Crystal record: YCr2Ga2C (P4/mmm)

This crystal was built from YFe2Ga2C (P4/mmm) by replacing Fe by Cr.

Method
Our DFT code relaxed the cell in r2SCAN, with our DFT code's soft PAW datasets, plane waves to 500 eV, Gaussian smearing of 0.1 eV. That geometry also served for optB88-vdW+SOC (VASP). A copy was also relaxed with the hybrid HSE06 (our DFT code) and PBEsol (our DFT code).

Computing times, on virtual CPUs of a shared AMD EPYC server
Method | k-points | One run
r2SCAN (our DFT code) | 9×9×6 | 72 s on 1 CPU
PBEsol (our DFT code) | 9×9×6 | 45 s on 1 CPU
optB88-vdW+SOC (VASP) | 9×9×6 | not given
rSCAN (VASP) | 9×9×6 | not given
rMS-RPBEl (VASP) | 9×9×6 | not given
HSE06 (our DFT code) | 7×7×5 | 62 s on 4 CPUs
PBEsol+DMFT (w2dynamics) | 12×12×8 | not given
One run is the wall time to compute the 6-atom cell from scratch, at fixed geometry with those k-points, plus any analysis of its bands, orbitals and charges, which differs between methods. DMFT's k-points and times are for primitive cells, which can have fewer atoms, and one run covers its bands and all the iterations of its loop.

r2SCAN tends to overstate a metal's moments. The formation energy's elemental references include diamond-cubic C. HSE06 tends to make a metal's bands too wide and its moments too large, so a GGA is often nearer to measurement. The density of states is a broadened average over interpolated bands, and can be 20% or more from the value at the Fermi level itself. The spins were started parallel, and another order may lie lower.

Structure
The crystal is tetragonal (P4/mmm). Its primitive cell in fractional coordinates:
a, b, c = 3.992, 3.992, 5.587 Å; α, β, γ = 90°, 90°, 90°
C 0 0 0.5
Cr 0 0.5 0.5
Cr 0.5 0 0.5
Ga 0.5 0.5 0.2204
Ga 0.5 0.5 0.7796
Y 0 0 0

Properties
Formation energy (eV/atom): r2SCAN gives −0.400, HSE06 gives −0.265, PBEsol gives −0.374
Spin moment per atom (μB): r2SCAN gives 0.56, HSE06 gives 0.64, PBEsol gives 0.09, optB88-vdW+SOC gives 0.42
Volume per atom (Å³): r2SCAN gives 14.84, HSE06 gives 15.08, PBEsol gives 14.02
Bulk modulus (GPa): HSE06 gives 124, PBEsol gives 158
Density of states at E_F (states/eV per atom): r2SCAN gives 0.27, HSE06 gives 0.25, PBEsol gives 0.66, optB88-vdW+SOC gives 0.66
Shear modulus (GPa): HSE06 gives 96, PBEsol gives 105
Debye temperature from elasticity (K): HSE06 gives 519, PBEsol gives 537

It has no band gap in r2SCAN, and the states at the Fermi level are mainly Cr d and Y d. It has none in HSE06 either. Dynamical mean-field theory (PBEsol+DMFT in w2dynamics; U = 4.5 eV and J = 0.7 eV on Cr d) describes the paramagnet at 600 K. Such results depend on U and J. The paramagnet is a metal whose quasiparticles are damped, so its mass enhancement is rough. It has a mass enhancement of 2.1 and unscreened d moments of up to 0.9 μB.

Stability
At 0 K, r2SCAN finds no imaginary vibration at the zone centre.